Crystal record: Ti4CrWAl2Ga2 (P2/m)

Ti4CrWAl2Ga2 was modelled from Ti2MoGa2 (P4/mbm) by replacing Mo by Cr, then replacing 50% of the Cr by W in an ordered pattern, then making a 2 + 2 superlattice of Ga and Al (100) planes.

Method
Structure relaxed by PBEsol in the program VASP. Relaxed separately: the machine-learned potential PET-OMat-S and r2SCAN (VASP).

Computing times, on virtual CPUs of a shared Intel Xeon server
Method | k-points | One run
PBEsol (VASP) | 9×5×5 | not given
r2SCAN (VASP) | 9×5×5 | not given
PET-OMat-S | n/a | under 1 s on 1 CPU
PBEsol+DMFT (w2dynamics) | 10×6×6 | 10 min on 16 CPUs
One run is the wall time to compute the 10-atom cell from scratch, at fixed geometry with those k-points, plus any analysis of its bands, orbitals and charges, which differs between methods. DMFT's k-points and times are for primitive cells, which can have fewer atoms, and one run covers its bands and all the iterations of its loop.

The density of states is a broadened average over interpolated bands, and can be 20% or more from the value at the Fermi level itself. The spins were started parallel, and another order may lie lower.

Properties
Property | Method and value
Formation energy (eV/atom) | PBEsol gives −0.215, PET-OMat-S gives −0.205, r2SCAN gives −0.290
Spin moment per atom (μB) | PBEsol gives 0.24, r2SCAN gives 0.29
Volume per atom (Å³) | PBEsol gives 15.60, PET-OMat-S gives 16.03, r2SCAN gives 16.13
Bulk modulus (GPa) | PET-OMat-S gives 121
Density of states within 0.4 eV of E_F (states/eV per atom) | PBEsol gives 0.71, r2SCAN gives 0.61

It has no band gap in PBEsol, and the states at the Fermi level are mainly Ti d and Cr d. OFR2 in the program VASP has no result, as it failed a test of convergence. r2SCAN-L in the program VASP has no result, as it failed a test of convergence. Dynamical mean-field theory (PBEsol+DMFT in w2dynamics; U = 4.5 eV and J = 0.7 eV on Cr d; U = 3.7 eV and J = 0.57 eV on Ti d) describes the paramagnet at 600 K. Such results depend on U and J. The paramagnet is a metal whose carriers scatter off the localised d electrons of Cr, so no mass enhancement is given. It has unscreened d moments of up to 3.7 μB.

Stability
At 0 K, PET-OMat-S finds no imaginary vibration in a supercell of 20 atoms.

Structure
The crystal is monoclinic (P2/m). Its primitive cell in POSCAR format:
Ti4CrWAl2Ga2
1.0
0 -3.3851 0
-6.7918 0 0.0051
0.0051 0 -6.7863
Ti Al Ga W Cr
4 2 2 1 1
Direct
0 0.6902 0.8517
0 0.3098 0.1483
0 0.1556 0.6968
0 0.8444 0.3032
0.5 0.8582 0.6192
0.5 0.1418 0.3808
0.5 0.3833 0.8574
0.5 0.6167 0.1426
0.5 0 0
0.5 0.5 0.5